Crystal record: Hf6TiMoC6N2 (Imm2)

This crystal was derived from Hf3ZrC3N (Amm2; itself made from HfC by substitution) by replacing Zr by Mo, then replacing 50% of the Mo by Ti in an ordered pattern.

The geometry is from r2SCAN (VASP, 520 eV cutoff) under symmetry constraints. Values from PBEsol (VASP) and the machine-learned potential PET-OMat-S follow a separate relaxation.

Computing times, on virtual CPUs of a shared Intel Xeon server
Method | k-points | One run
r2SCAN (VASP) | 7×7×7 | not given
PBEsol (VASP) | 7×7×7 | not given
TPSS (VASP) | 7×7×7 | not given
MS-PBEl (VASP) | 7×7×7 | not given
PET-OMat-S | n/a | under 1 s on 1 CPU
PBEsol+DMFT (w2dynamics) | 8×8×8 | 31 min on 8 CPUs
One run is the wall time to compute the 16-atom cell from scratch, at fixed geometry with those k-points, plus any analysis of its bands, orbitals and charges, which differs between methods. DMFT's k-points and times are for primitive cells, which can have fewer atoms, and one run covers its bands and all the iterations of its loop.

The formation energy's elemental references include diamond-cubic C. Optical values are for the mean permittivity over polarisations, from direct transitions, broadened by 0.1 eV or more, and lack excitons, local fields and phonons. They have a k-mesh of their own (10×10×10), which can leave them a few per cent off. Free electrons have Gaussian fillings of 0.2 eV here, and an assumed damping of 0.1 eV. In tests on known metals, the reflectance of orange or red light was typically 5 points off, but up to 30 in coloured ones such as copper and gold. In tests on known crystals, the index and extinction at 193 nm were typically 0.1 off, and at times 0.6.

Formation energy (eV/atom): r2SCAN gives −1.249, PBEsol gives −1.149, PET-OMat-S gives −1.092
Volume per atom (Å³): r2SCAN gives 11.68, PBEsol gives 11.45, PET-OMat-S gives 11.76
Reflectance at 589 nm (%): r2SCAN gives 32.7, PBEsol gives 34.1
Refractive index at 589 nm: r2SCAN gives 2.53, PBEsol gives 2.75
Extinction coefficient at 193 nm: r2SCAN gives 1.96, PBEsol gives 2.06

It has no band gap in r2SCAN, and the states at the Fermi level are mainly Mo d and Hf d. Dynamical mean-field theory (PBEsol+DMFT in w2dynamics; U = 3.7 eV and J = 0.53 eV on Mo d; U = 4.6 eV and J = 0.57 eV on Ti d; a static U of 6 eV on N p) describes the paramagnet at 600 K. Such results depend on U and J, and some true Mott insulators stay metals. The paramagnet is a Fermi liquid. It has a mass enhancement of 1.1 and no large unscreened d moment.

At 0 K, PET-OMat-S finds no imaginary vibration at the zone centre.

data_Hf6TiMoC6N2
_symmetry_space_group_name_H-M 'Imm2'
_symmetry_Int_Tables_number 44
_cell_length_a 6.396
_cell_length_b 6.4
_cell_length_c 9.127
_cell_angle_alpha 90
_cell_angle_beta 90
_cell_angle_gamma 90
loop_
_atom_site_label
_atom_site_fract_x
_atom_site_fract_y
_atom_site_fract_z
C1 0.2578 0.2497 0.0007
C2 0 0 0.747
C3 0.5 0 0.2473
N1 0 0 0.2504
N2 0 0.5 0.2465
Ti1 0 0 0.5046
Mo1 0.5 0 0.0132
Hf1 0 0 0.9977
Hf2 0.5 0 0.494
Hf3 0.248 0.2515 0.2492